Relaxed structures: HfFe5B2

In HfFe5B2, every Hf atom was replaced by Ti or Zr. Each began in the structure of HfFe5B2, and the atoms and the lattice relaxed within its symmetry.

HfFe5B2 (Immm), spin-polarized, relaxed in PBEsol (GPAW):
{"group": "Immm", "cell": {"a": 3.162, "b": 6.472, "c": 8.343}, "sites": [["B", "4j", 0, 0.5, 0.2578], ["Fe", "2d", 0, 0.5, 0], ["Fe", "8l", 0, 0.1887, 0.3428], ["Hf", "2a", 0, 0, 0]]}

TiFe5B2 (Immm), spin-polarized, relaxed in PBEsol (GPAW):
{"group": "Immm", "cell": {"a": 3.07, "b": 6.461, "c": 8.286}, "sites": [["B", "4j", 0, 0.5, 0.2622], ["Fe", "2d", 0, 0.5, 0], ["Fe", "8l", 0, 0.1913, 0.3449], ["Ti", "2a", 0, 0, 0]]}

ZrFe5B2 (Immm), spin-polarized, relaxed in PBEsol (GPAW):
{"group": "Immm", "cell": {"a": 3.183, "b": 6.474, "c": 8.35}, "sites": [["B", "4j", 0, 0.5, 0.2567], ["Fe", "2d", 0, 0.5, 0], ["Fe", "8l", 0, 0.1879, 0.3423], ["Zr", "2a", 0, 0, 0]]}

TiFe5B2 (Immm), held on the lattice of HfFe5B2, spin-polarized, relaxed in r2SCAN (VASP) (doubtful):
{"group": "Immm", "cell": {"a": 3.183, "b": 6.571, "c": 8.431}, "sites": [["B", "4j", 0, 0.5, 0.2661], ["Fe", "2d", 0, 0.5, 0], ["Fe", "8l", 0, 0.1879, 0.3414], ["Ti", "2a", 0, 0, 0]]}

TiFe5B2 (Immm), held on the lattice of HfFe5B2, spin-polarized, relaxed in PBEsol (GPAW):
{"group": "Immm", "cell": {"a": 3.161, "b": 6.472, "c": 8.343}, "sites": [["B", "4j", 0, 0.5, 0.2619], ["Fe", "2d", 0, 0.5, 0], ["Fe", "8l", 0, 0.1898, 0.3436], ["Ti", "2a", 0, 0, 0]]}
